Relaxed structures: MnFe3

One point defect at a time was put into MnFe3: Fe vacancy (next to 12 Fe); Fe vacancy (next to 9 Fe and 3 Mn). The perfect cell has 36 atoms. Its lattice was held, and the atoms relaxed.

MnFe3 (P-6m2), relaxed in PBE (our DFT code):
{"group": "P-6m2", "cell": {"a": 2.468, "c": 7.819}, "sites": [["Fe", "1f", "2/3", "1/3", 0.5], ["Fe", "2h", "1/3", "2/3", 0.2508], ["Mn", "1e", "2/3", "1/3", 0]]}

MnFe3 (P-6m2), relaxed in r2SCAN (our DFT code):
{"group": "P-6m2", "cell": {"a": 2.442, "c": 7.732}, "sites": [["Fe", "1f", "2/3", "1/3", 0.5], ["Fe", "2h", "1/3", "2/3", 0.251], ["Mn", "1e", "2/3", "1/3", 0]]}

A neutral Fe vacancy (next to 12 Fe) in MnFe3 (P-6m2), 36-atom cell, relaxed in LDA (Quantum ESPRESSO):
{"group": "P-6m2", "cell": {"a": 7.247, "c": 7.648}, "sites": [["Fe", "1d", "1/3", "2/3", 0.5], ["Fe", "1f", "2/3", "1/3", 0.5], ["Fe", "6m", 0.0001, 0.3348, 0.5], ["Fe", "6n", 0.2183, 0.1091, 0.2527], ["Fe", "6n", 0.2218, 0.4435, 0.2504], ["Fe", "6n", 0.5558, 0.1116, 0.2508], ["Mn", "1a", 0, 0, 0], ["Mn", "1c", "1/3", "2/3", 0], ["Mn", "1e", "2/3", "1/3", 0], ["Mn", "6l", 0.3331, 0.002, 0]]}

A neutral Fe vacancy (next to 12 Fe) in MnFe3 (P-6m2), 36-atom cell, relaxed in PBE (our DFT code):
{"group": "P-6m2", "cell": {"a": 7.404, "c": 7.819}, "sites": [["Fe", "1d", "1/3", "2/3", 0.5], ["Fe", "1f", "2/3", "1/3", 0.5], ["Fe", "6m", 0.3349, 0, 0.5], ["Fe", "6n", 0.2184, 0.1092, 0.2521], ["Fe", "6n", 0.2218, 0.4435, 0.2503], ["Fe", "6n", 0.5558, 0.1116, 0.2505], ["Mn", "1a", 0, 0, 0], ["Mn", "1c", "1/3", "2/3", 0], ["Mn", "1e", "2/3", "1/3", 0], ["Mn", "6l", 0.3331, 0.002, 0]]}

A neutral Fe vacancy (next to 12 Fe) in MnFe3 (P-6m2), 36-atom cell, relaxed in r2SCAN (our DFT code):
{"group": "P-6m2", "cell": {"a": 7.327, "c": 7.732}, "sites": [["Fe", "1d", "1/3", "2/3", 0.5], ["Fe", "1f", "2/3", "1/3", 0.5], ["Fe", "6m", 0.3349, 0, 0.5], ["Fe", "6n", 0.2182, 0.1091, 0.2526], ["Fe", "6n", 0.2218, 0.4437, 0.2504], ["Fe", "6n", 0.5558, 0.1116, 0.2506], ["Mn", "1a", 0, 0, 0], ["Mn", "1c", "1/3", "2/3", 0], ["Mn", "1e", "2/3", "1/3", 0], ["Mn", "6l", 0.3332, 0.0022, 0]]}
